Relaxed structures: Y6Pd2LiAg3

In Y6Pd2LiAg3, every Ag atom was replaced by Zn or Hg. Each began in the structure of Y6Pd2LiAg3, and the atoms and the lattice relaxed within its symmetry.

Y6Pd2LiAg3 (I4mm), relaxed in GAM (VASP):
{"group": "I4mm", "cell": {"a": 5.168, "c": 22.129}, "sites": [["Ag", "2a", 0, 0, 0.4137], ["Ag", "2a", 0, 0, 0.5858], ["Ag", "2a", 0, 0, 0.9143], ["Li", "2a", 0, 0, 0.086], ["Pd", "2a", 0, 0, 0.2505], ["Pd", "2a", 0, 0, 0.7503], ["Y", "4b", 0, 0.5, 0.0002], ["Y", "4b", 0, 0.5, 0.1711], ["Y", "4b", 0, 0.5, 0.3283]]}

Y6Pd2LiAg3 (I4mm), relaxed in r2SCAN+SOC (our DFT code):
{"group": "I4mm", "cell": {"a": 5.064, "c": 21.646}, "sites": [["Ag", "2a", 0, 0, 0.4133], ["Ag", "2a", 0, 0, 0.5842], ["Ag", "2a", 0, 0, 0.9182], ["Li", "2a", 0, 0, 0.0861], ["Pd", "2a", 0, 0, 0.2453], ["Pd", "2a", 0, 0, 0.7537], ["Y", "4b", 0, 0.5, 0.1723], ["Y", "4b", 0, 0.5, 0.3286], ["Y", "4b", 0, 0.5, 0.4987]]}

Y6Pd2LiAg3 (I4mm), relaxed in HISS (our DFT code):
{"group": "I4mm", "cell": {"a": 5.09, "c": 21.788}, "sites": [["Ag", "2a", 0, 0, 0.413], ["Ag", "2a", 0, 0, 0.5847], ["Ag", "2a", 0, 0, 0.9176], ["Li", "2a", 0, 0, 0.0861], ["Pd", "2a", 0, 0, 0.2466], ["Pd", "2a", 0, 0, 0.753], ["Y", "4b", 0, 0.5, 0.1722], ["Y", "4b", 0, 0.5, 0.3282], ["Y", "4b", 0, 0.5, 0.4991]]}

Y6Pd2LiAg3 (I4mm), relaxed in HSE06 (our DFT code):
{"group": "I4mm", "cell": {"a": 5.083, "c": 21.726}, "sites": [["Ag", "2a", 0, 0, 0.4133], ["Ag", "2a", 0, 0, 0.5845], ["Ag", "2a", 0, 0, 0.918], ["Li", "2a", 0, 0, 0.0862], ["Pd", "2a", 0, 0, 0.2458], ["Pd", "2a", 0, 0, 0.7533], ["Y", "4b", 0, 0.5, 0.1722], ["Y", "4b", 0, 0.5, 0.3282], ["Y", "4b", 0, 0.5, 0.4992]]}

Y6Pd2LiAg3 (I4mm), relaxed in LDA (SIESTA):
{"group": "I4mm", "cell": {"a": 4.942, "c": 21.062}, "sites": [["Ag", "2a", 0, 0, 0.4138], ["Ag", "2a", 0, 0, 0.5843], ["Ag", "2a", 0, 0, 0.9176], ["Li", "2a", 0, 0, 0.0861], ["Pd", "2a", 0, 0, 0.2456], ["Pd", "2a", 0, 0, 0.7532], ["Y", "4b", 0, 0.5, 0.1721], ["Y", "4b", 0, 0.5, 0.3288], ["Y", "4b", 0, 0.5, 0.4988]]}

Y6Pd2LiZn3 (I4mm), relaxed in PBEsol (our DFT code):
{"group": "I4mm", "cell": {"a": 4.984, "c": 20.969}, "sites": [["Li", "2a", 0, 0, 0.0837], ["Pd", "2a", 0, 0, 0.2474], ["Pd", "2a", 0, 0, 0.7529], ["Y", "4b", 0, 0.5, 0.1713], ["Y", "4b", 0, 0.5, 0.3312], ["Y", "4b", 0, 0.5, 0.4971], ["Zn", "2a", 0, 0, 0.4162], ["Zn", "2a", 0, 0, 0.5829], ["Zn", "2a", 0, 0, 0.9178]]}

Y6Pd2LiZn3 (I4mm), relaxed in GAM (VASP):
{"group": "I4mm", "cell": {"a": 5.121, "c": 21.561}, "sites": [["Li", "2a", 0, 0, 0.0831], ["Pd", "2a", 0, 0, 0.2516], ["Pd", "2a", 0, 0, 0.7508], ["Y", "4b", 0, 0.5, 0.1689], ["Y", "4b", 0, 0.5, 0.332], ["Y", "4b", 0, 0.5, 0.4987], ["Zn", "2a", 0, 0, 0.4164], ["Zn", "2a", 0, 0, 0.5829], ["Zn", "2a", 0, 0, 0.916]]}

Y6Pd2LiZn3 (I4mm), relaxed in r2SCAN+SOC (our DFT code):
{"group": "I4mm", "cell": {"a": 5.034, "c": 21.305}, "sites": [["Li", "2a", 0, 0, 0.0837], ["Pd", "2a", 0, 0, 0.2468], ["Pd", "2a", 0, 0, 0.7536], ["Y", "4b", 0, 0.5, 0.1714], ["Y", "4b", 0, 0.5, 0.3312], ["Y", "4b", 0, 0.5, 0.497], ["Zn", "2a", 0, 0, 0.4162], ["Zn", "2a", 0, 0, 0.5827], ["Zn", "2a", 0, 0, 0.9179]]}

Y6Pd2LiZn3 (I4mm), relaxed in HSE06 (our DFT code):
{"group": "I4mm", "cell": {"a": 5.05, "c": 21.462}, "sites": [["Li", "2a", 0, 0, 0.084], ["Pd", "2a", 0, 0, 0.2467], ["Pd", "2a", 0, 0, 0.7536], ["Y", "4b", 0, 0.5, 0.1715], ["Y", "4b", 0, 0.5, 0.3306], ["Y", "4b", 0, 0.5, 0.4974], ["Zn", "2a", 0, 0, 0.4164], ["Zn", "2a", 0, 0, 0.5827], ["Zn", "2a", 0, 0, 0.9176]]}

Y6Pd2LiHg3 (I4mm), relaxed in PBEsol (our DFT code):
{"group": "I4mm", "cell": {"a": 5.045, "c": 21.832}, "sites": [["Hg", "2a", 0, 0, 0.4145], ["Hg", "2a", 0, 0, 0.5848], ["Hg", "2a", 0, 0, 0.9178], ["Li", "2a", 0, 0, 0.0871], ["Pd", "2a", 0, 0, 0.244], ["Pd", "2a", 0, 0, 0.7533], ["Y", "4b", 0, 0.5, 0.1737], ["Y", "4b", 0, 0.5, 0.3259], ["Y", "4b", 0, 0.5, 0.4997]]}

Y6Pd2LiHg3 (I4mm), relaxed in GAM (VASP):
{"group": "I4mm", "cell": {"a": 5.206, "c": 22.565}, "sites": [["Hg", "2a", 0, 0, 0.4146], ["Hg", "2a", 0, 0, 0.5861], ["Hg", "2a", 0, 0, 0.9147], ["Li", "2a", 0, 0, 0.0863], ["Pd", "2a", 0, 0, 0.2497], ["Pd", "2a", 0, 0, 0.7498], ["Y", "4b", 0, 0.5, 0.0015], ["Y", "4b", 0, 0.5, 0.1722], ["Y", "4b", 0, 0.5, 0.3258]]}

Y6Pd2LiHg3 (I4mm), relaxed in r2SCAN+SOC (our DFT code):
{"group": "I4mm", "cell": {"a": 5.09, "c": 22.038}, "sites": [["Hg", "2a", 0, 0, 0.4142], ["Hg", "2a", 0, 0, 0.5843], ["Hg", "2a", 0, 0, 0.9187], ["Li", "2a", 0, 0, 0.0871], ["Pd", "2a", 0, 0, 0.2427], ["Pd", "2a", 0, 0, 0.7541], ["Y", "4b", 0, 0.5, 0.1733], ["Y", "4b", 0, 0.5, 0.3268], ["Y", "4b", 0, 0.5, 0.4994]]}

Y6Pd2LiHg3 (I4mm), relaxed in HISS (our DFT code):
{"group": "I4mm", "cell": {"a": 5.105, "c": 22.216}, "sites": [["Hg", "2a", 0, 0, 0.4143], ["Hg", "2a", 0, 0, 0.5841], ["Hg", "2a", 0, 0, 0.9182], ["Li", "2a", 0, 0, 0.0868], ["Pd", "2a", 0, 0, 0.2438], ["Pd", "2a", 0, 0, 0.7534], ["Y", "4b", 0, 0.5, 0.0001], ["Y", "4b", 0, 0.5, 0.173], ["Y", "4b", 0, 0.5, 0.3265]]}

Y6Pd2LiHg3 (I4mm), relaxed in HSE06 (our DFT code):
{"group": "I4mm", "cell": {"a": 5.102, "c": 22.193}, "sites": [["Hg", "2a", 0, 0, 0.4146], ["Hg", "2a", 0, 0, 0.5842], ["Hg", "2a", 0, 0, 0.9181], ["Li", "2a", 0, 0, 0.0871], ["Pd", "2a", 0, 0, 0.2431], ["Pd", "2a", 0, 0, 0.7537], ["Y", "4b", 0, 0.5, 0.0001], ["Y", "4b", 0, 0.5, 0.1732], ["Y", "4b", 0, 0.5, 0.3263]]}

Y6Pd2LiHg3 (I4mm), relaxed in LDA (SIESTA):
{"group": "I4mm", "cell": {"a": 4.966, "c": 21.3}, "sites": [["Hg", "2a", 0, 0, 0.4129], ["Hg", "2a", 0, 0, 0.5862], ["Hg", "2a", 0, 0, 0.9161], ["Li", "2a", 0, 0, 0.0864], ["Pd", "2a", 0, 0, 0.2458], ["Pd", "2a", 0, 0, 0.7531], ["Y", "4b", 0, 0.5, 0.1733], ["Y", "4b", 0, 0.5, 0.3269], ["Y", "4b", 0, 0.5, 0.4995]]}

Y6Pd2LiZn3 (I4mm), held on the lattice of Y6Pd2LiAg3, relaxed in r2SCAN (our DFT code):
{"group": "I4mm", "cell": {"a": 5.064, "c": 21.65}, "sites": [["Li", "2a", 0, 0, 0.0839], ["Pd", "2a", 0, 0, 0.2462], ["Pd", "2a", 0, 0, 0.7543], ["Y", "4b", 0, 0.5, 0.1722], ["Y", "4b", 0, 0.5, 0.3308], ["Y", "4b", 0, 0.5, 0.4966], ["Zn", "2a", 0, 0, 0.416], ["Zn", "2a", 0, 0, 0.5827], ["Zn", "2a", 0, 0, 0.9177]]}

Y6Pd2LiZn3 (I4mm), held on the lattice of Y6Pd2LiAg3, relaxed in PBEsol (our DFT code):
{"group": "I4mm", "cell": {"a": 5.006, "c": 21.397}, "sites": [["Li", "2a", 0, 0, 0.0838], ["Pd", "2a", 0, 0, 0.2471], ["Pd", "2a", 0, 0, 0.7534], ["Y", "4b", 0, 0.5, 0.1722], ["Y", "4b", 0, 0.5, 0.3308], ["Y", "4b", 0, 0.5, 0.4966], ["Zn", "2a", 0, 0, 0.4161], ["Zn", "2a", 0, 0, 0.5829], ["Zn", "2a", 0, 0, 0.9177]]}

Y6Pd2LiZn3 (I4mm), held on the lattice of Y6Pd2LiAg3, relaxed in GAM (VASP):
{"group": "I4mm", "cell": {"a": 5.168, "c": 22.127}, "sites": [["Li", "2a", 0, 0, 0.0832], ["Pd", "2a", 0, 0, 0.2517], ["Pd", "2a", 0, 0, 0.751], ["Y", "4b", 0, 0.5, 0.1698], ["Y", "4b", 0, 0.5, 0.3316], ["Y", "4b", 0, 0.5, 0.4982], ["Zn", "2a", 0, 0, 0.4161], ["Zn", "2a", 0, 0, 0.5831], ["Zn", "2a", 0, 0, 0.9158]]}

Y6Pd2LiZn3 (I4mm), held on the lattice of Y6Pd2LiAg3, relaxed in r2SCAN+SOC (our DFT code):
{"group": "I4mm", "cell": {"a": 5.063, "c": 21.647}, "sites": [["Li", "2a", 0, 0, 0.0839], ["Pd", "2a", 0, 0, 0.2463], ["Pd", "2a", 0, 0, 0.7542], ["Y", "4b", 0, 0.5, 0.1722], ["Y", "4b", 0, 0.5, 0.3308], ["Y", "4b", 0, 0.5, 0.4966], ["Zn", "2a", 0, 0, 0.416], ["Zn", "2a", 0, 0, 0.5826], ["Zn", "2a", 0, 0, 0.9177]]}

Y6Pd2LiZn3 (I4mm), held on the lattice of Y6Pd2LiAg3, relaxed in HSE06 (our DFT code):
{"group": "I4mm", "cell": {"a": 5.082, "c": 21.735}, "sites": [["Li", "2a", 0, 0, 0.0842], ["Pd", "2a", 0, 0, 0.2462], ["Pd", "2a", 0, 0, 0.7542], ["Y", "4b", 0, 0.5, 0.1721], ["Y", "4b", 0, 0.5, 0.3302], ["Y", "4b", 0, 0.5, 0.4972], ["Zn", "2a", 0, 0, 0.4164], ["Zn", "2a", 0, 0, 0.5826], ["Zn", "2a", 0, 0, 0.9175]]}
